Relaxed structures: In2PAs

Films of In2PAs with (11-20) faces were cut to different thicknesses. Each has the bulk's composition, and bare surfaces. Indices refer to the conventional cell of the ordered crystal (R3m). On the cubic axes of the simpler crystal in which P and As aren't told apart, (11-20) is of the type {110}. The in-plane lattice was held at the bulk's, and all atoms relaxed.

The (11-20) surface of In2PAs (R3m), 4.2 Å film, relaxed in PBEsol (VASP):
8
Lattice="7.3313 -0.006 0 -2.4372 6.9129 0 0 0 15.1143" pbc="T T F"
As -1.039 3.328 6.158
P 1.415 6.779 6.322
In 1.057 4.461 7.246
In 5.914 0.976 7.257
In 2.275 1.004 7.869
In 4.695 4.432 7.857
P 2.633 3.323 8.792
As -2.257 6.784 8.956

The (11-20) surface of In2PAs (R3m), 6.3 Å film, relaxed in PBEsol (VASP):
12
Lattice="7.3313 -0.006 0 -2.4372 6.9129 0 0 0 17.2285" pbc="T T F"
As 6.078 3.488 6.196
P 1.214 6.908 6.32
In 5.908 0.969 6.85
In 1.076 4.457 6.898
In 2.7 0.739 8.614
P 2.617 3.33 8.614
In 5.081 4.123 8.614
As -2.251 6.784 8.614
In 1.076 4.457 10.33
In 5.908 0.969 10.378
P 1.214 6.908 10.908
As 6.078 3.488 11.032

The (11-20) surface of In2PAs (R3m), 8.5 Å film, relaxed in PBEsol (VASP):
16
Lattice="7.3313 -0.006 0 -2.4372 6.9129 0 0 0 19.3428" pbc="T T F"
As 6.096 3.475 6.132
P 1.221 6.904 6.336
In 5.867 1.016 6.983
In 1.01 4.485 7.032
In 4.971 4.204 8.416
In 2.609 0.801 8.512
P 2.564 3.368 8.675
As -2.314 6.828 8.715
As -1.096 3.372 10.627
P 1.346 6.824 10.668
In 1.39 4.257 10.831
In 6.189 0.747 10.927
In 2.228 1.028 12.311
In 4.648 4.473 12.359
P 2.439 3.448 13.007
As 7.315 0.018 13.211
